Relaxed structures: RuFe2Pd

A uniaxial stress strained RuFe2Pd along [100]. Positive strain is tensile. The atoms and the rest of the lattice relaxed, so that the only stress is the imposed one.

RuFe2Pd (P4/mmm), -0.8% uniaxial strain along [100], spin-polarized, relaxed in PBEsol (VASP) (doubtful):
{"group": "Pmmm", "cell": {"a": 2.985, "b": 3.024, "c": 5.727}, "sites": [["Fe", "2q", 0, 0, 0.2585], ["Pd", "1f", 0.5, 0.5, 0], ["Ru", "1h", 0.5, 0.5, 0.5]]}

RuFe2Pd (P4/mmm), -1.6% uniaxial strain along [100], spin-polarized, relaxed in PBEsol (VASP) (doubtful):
{"group": "Pmmm", "cell": {"a": 2.961, "b": 3.039, "c": 5.739}, "sites": [["Fe", "2q", 0, 0, 0.2585], ["Pd", "1f", 0.5, 0.5, 0], ["Ru", "1h", 0.5, 0.5, 0.5]]}

RuFe2Pd (P4/mmm), -2.4% uniaxial strain along [100], spin-polarized, relaxed in PBEsol (VASP) (doubtful):
{"group": "Pmmm", "cell": {"a": 2.937, "b": 3.054, "c": 5.75}, "sites": [["Fe", "2q", 0, 0, 0.2586], ["Pd", "1f", 0.5, 0.5, 0], ["Ru", "1h", 0.5, 0.5, 0.5]]}

RuFe2Pd (P4/mmm), -2.4% uniaxial strain along [100], other dimensions held, spin-polarized, relaxed in PBEsol (VASP) (doubtful):
{"group": "Pmmm", "cell": {"a": 2.937, "b": 3.01, "c": 5.714}, "sites": [["Fe", "2q", 0, 0, 0.2584], ["Pd", "1f", 0.5, 0.5, 0], ["Ru", "1h", 0.5, 0.5, 0.5]]}
